Relaxed structures: PbO2

In PbO2, one Pb atom in 8 was replaced by C, Si or Ge. All runs used one cell of 24 atoms, in which the atoms and the lattice relaxed.

C substituting for Pb in PbO2 (Pbcn), 1 in 8, relaxed in r2SCAN:
24
Lattice="-5.0694 0 -5.5846 4.7747 0 -5.3107 4.922 -6.4078 0.137" pbc="T T T"
Pb 2.203 -3.862 -9.465
Pb -0.206 -0.895 -9.467
O 3.305 -2.302 -8.469
O 4.146 -5.879 -7.703
O 1.116 -3.902 -7.748
O 0.82 -0.959 -7.483
C -0.184 -0.12 -6.81
Pb 2.383 -2.102 -6.522
O -1.189 -0.959 -6.136
O -1.485 -3.902 -5.871
O 3.339 -3.808 -5.776
O 5.329 -5.879 -5.642
O 3.572 -0.518 -5.62
O 0.983 -5.672 -4.988
O 1.081 -2.427 -4.863
O 6.171 -2.302 -4.876
Pb -0.163 -0.895 -4.152
Pb 2.35 -4.185 -4.017
O 3.62 -2.427 -3.172
O 3.718 -5.672 -3.047
O 1.129 -0.518 -2.414
O 1.362 -3.808 -2.259
Pb 2.318 -2.102 -1.512
Pb 4.885 -5.39 -1.225

C substituting for Pb in PbO2 (Pbcn), 1 in 8, relaxed in PBEsol:
24
Lattice="-5.0753 0 -5.6074 4.7743 0 -5.327 4.9248 -6.4111 0.1402" pbc="T T T"
Pb 2.199 -3.847 -9.497
Pb -0.223 -0.891 -9.505
O 3.314 -2.305 -8.492
O 1.117 -3.888 -7.759
O 4.146 -5.881 -7.724
O 0.815 -0.954 -7.51
C -0.188 -0.132 -6.834
Pb 2.381 -2.113 -6.542
O -1.191 -0.954 -6.158
O -1.493 -3.888 -5.909
O 3.354 -3.819 -5.794
O 5.327 -5.881 -5.663
O 3.555 -0.506 -5.632
O 0.988 -5.681 -5.007
O 1.074 -2.445 -4.881
O 6.16 -2.305 -4.896
Pb -0.154 -0.891 -4.163
Pb 2.35 -4.192 -4.03
O 3.625 -2.445 -3.18
O 3.711 -5.681 -3.054
O 1.144 -0.506 -2.428
O 1.345 -3.819 -2.267
Pb 2.318 -2.113 -1.518
Pb 4.887 -5.387 -1.227

Si substituting for Pb in PbO2 (Pbcn), 1 in 8, relaxed in r2SCAN:
24
Lattice="-4.9772 0 -5.4198 4.8381 0 -5.2912 4.9076 -5.844 0.0643" pbc="T T T"
Pb 2.332 -4.074 -9.34
Pb -0.091 -0.994 -9.188
O 3.485 -2.317 -8.48
O 3.841 -5.132 -8.162
O 1.172 -3.421 -7.669
O 5.948 -3.713 -7.376
O 0.978 -0.448 -7.423
Pb 2.5 -1.89 -6.681
Si 4.821 -4.868 -6.63
O -1.152 -0.448 -5.965
O 3.693 -3.713 -5.884
O -1.346 -3.421 -5.719
O 3.643 -0.507 -5.528
O 5.801 -5.132 -5.098
O 1.143 -5.35 -5.005
O 1.317 -2.41 -4.974
O 6.157 -2.317 -4.78
Pb -0.083 -0.994 -4.201
Pb 2.402 -4.014 -3.984
O 3.661 -5.35 -2.964
O 3.487 -2.41 -2.995
O 1.16 -0.507 -2.441
Pb 4.89 -4.811 -1.275
Pb 2.303 -1.89 -1.288

Si substituting for Pb in PbO2 (Pbcn), 1 in 8, relaxed in PBEsol:
24
Lattice="-5.0036 0 -5.4251 4.8506 0 -5.2843 4.9271 -5.8295 0.0704" pbc="T T T"
Pb 2.33 -4.084 -9.335
Pb -0.101 -1.003 -9.19
O 3.498 -2.335 -8.464
O 3.85 -5.126 -8.151
O 1.154 -3.382 -7.683
O 5.96 -3.69 -7.375
O 0.973 -0.434 -7.427
Pb 2.502 -1.87 -6.675
Si 4.831 -4.856 -6.623
O -1.164 -0.434 -5.96
O 3.703 -3.69 -5.87
O -1.345 -3.382 -5.704
O 3.629 -0.473 -5.499
O 5.813 -5.126 -5.095
O 1.16 -5.369 -5.027
O 1.304 -2.426 -4.98
O 6.165 -2.335 -4.782
Pb -0.09 -1.003 -4.197
Pb 2.406 -4.019 -3.981
O 3.508 -2.426 -2.981
O 3.652 -5.369 -2.935
O 1.184 -0.473 -2.463
Pb 4.908 -4.78 -1.268
Pb 2.31 -1.87 -1.287

Ge substituting for Pb in PbO2 (Pbcn), 1 in 8, relaxed in r2SCAN:
24
Lattice="-4.9995 0 -5.4475 4.8854 0 -5.3423 4.9425 -5.8807 0.0526" pbc="T T T"
Pb 2.371 -4.057 -9.415
Pb -0.08 -1.008 -9.309
O 3.524 -2.334 -8.528
O 3.827 -5.205 -8.294
O 1.207 -3.458 -7.715
O 1.019 -0.489 -7.537
Ge 4.871 -4.895 -6.691
Pb 2.497 -1.902 -6.731
O -1.162 -0.489 -5.951
O 3.682 -3.676 -5.883
O -1.35 -3.458 -5.772
O 3.704 -0.533 -5.63
O 5.916 -5.205 -5.088
O 1.144 -5.361 -5.028
O 1.325 -2.408 -5.001
O 6.218 -2.334 -4.855
Pb -0.063 -1.008 -4.178
Pb 2.428 -4.025 -4.02
O 3.713 -5.361 -3.012
O 3.532 -2.408 -3.039
O 1.153 -0.533 -2.41
O 1.175 -3.676 -2.157
Pb 4.928 -4.843 -1.296
Pb 2.36 -1.902 -1.309

Ge substituting for Pb in PbO2 (Pbcn), 1 in 8, relaxed in PBEsol:
24
Lattice="-5.0214 0 -5.4521 4.9002 0 -5.3407 4.9608 -5.8716 0.0557" pbc="T T T"
Pb 2.374 -4.063 -9.416
Pb -0.086 -1.018 -9.315
O 3.543 -2.353 -8.515
O 3.832 -5.21 -8.288
O 1.193 -3.426 -7.731
O 1.023 -0.475 -7.549
Ge 4.885 -4.88 -6.69
Pb 2.501 -1.885 -6.729
O 3.695 -3.652 -5.87
O -1.175 -0.475 -5.942
O -1.344 -3.426 -5.76
O 3.696 -0.505 -5.612
O 5.938 -5.21 -5.091
O 1.162 -5.381 -5.049
O 1.315 -2.425 -5.011
O 6.227 -2.353 -4.865
Pb -0.066 -1.018 -4.176
Pb 2.435 -4.032 -4.019
O 3.708 -5.381 -2.99
O 3.555 -2.425 -3.028
O 1.173 -0.505 -2.427
O 1.174 -3.652 -2.168
Pb 4.946 -4.821 -1.293
Pb 2.369 -1.885 -1.31
